Relaxed structures: Pb4S3Se

Biaxial strain was applied to Pb4S3Se in the (001) plane. Positive strain is tensile. Indices refer to the conventional cell of the ordered crystal (Cmmm). On the cubic axes of the simpler crystal in which S and Se aren't told apart, (001) is of the type {110}. The atoms and the rest of the lattice relaxed, so that the only stress is the imposed one.

Pb4S3Se (Cmmm), relaxed in PBE:
{"group": "Cmmm", "cell": {"a": 8.574, "b": 12.124, "c": 4.286}, "sites": [["Pb", "4g", 0.2436, 0, 0], ["Pb", "4j", 0, 0.247, 0.5], ["S", "2d", 0, 0, 0.5], ["S", "4e", 0.25, 0.25, 0], ["Se", "2c", 0, 0.5, 0.5]]}

Pb4S3Se (Cmmm), -3% biaxial strain in the (001) plane, relaxed in PBE:
{"group": "Cmmm", "cell": {"a": 8.317, "b": 11.76, "c": 4.387}, "sites": [["Pb", "4g", 0.244, 0, 0], ["Pb", "4j", 0, 0.2463, 0.5], ["S", "2d", 0, 0, 0.5], ["S", "4e", 0.25, 0.25, 0], ["Se", "2c", 0, 0.5, 0.5]]}

Pb4S3Se (Cmmm), -1.5% biaxial strain in the (001) plane, relaxed in PBE:
{"group": "Cmmm", "cell": {"a": 8.445, "b": 11.942, "c": 4.335}, "sites": [["Pb", "4g", 0.2439, 0, 0], ["Pb", "4j", 0, 0.2466, 0.5], ["S", "2d", 0, 0, 0.5], ["S", "4e", 0.25, 0.25, 0], ["Se", "2c", 0, 0.5, 0.5]]}

Pb4S3Se (Cmmm), +1.5% biaxial strain in the (001) plane, relaxed in PBE:
{"group": "Cmmm", "cell": {"a": 8.703, "b": 12.306, "c": 4.24}, "sites": [["Pb", "4g", 0.2433, 0, 0], ["Pb", "4j", 0, 0.2475, 0.5], ["S", "2d", 0, 0, 0.5], ["S", "4e", 0.25, 0.25, 0], ["Se", "2c", 0, 0.5, 0.5]]}

Pb4S3Se (Cmmm), +3% biaxial strain in the (001) plane, relaxed in PBE:
{"group": "Cmmm", "cell": {"a": 8.831, "b": 12.488, "c": 4.196}, "sites": [["Pb", "4g", 0.2429, 0, 0], ["Pb", "4j", 0, 0.2482, 0.5], ["S", "2d", 0, 0, 0.5], ["S", "4e", 0.25, 0.25, 0], ["Se", "2c", 0, 0.5, 0.5]]}

Pb4S3Se (Cmmm), +3% biaxial strain in the (001) plane, other dimensions held, relaxed in PBE:
{"group": "Cmmm", "cell": {"a": 8.831, "b": 12.488, "c": 4.286}, "sites": [["Pb", "4g", 0.2432, 0, 0], ["Pb", "4j", 0, 0.2478, 0.5], ["S", "2d", 0, 0, 0.5], ["S", "4e", 0.25, 0.25, 0], ["Se", "2c", 0, 0.5, 0.5]]}
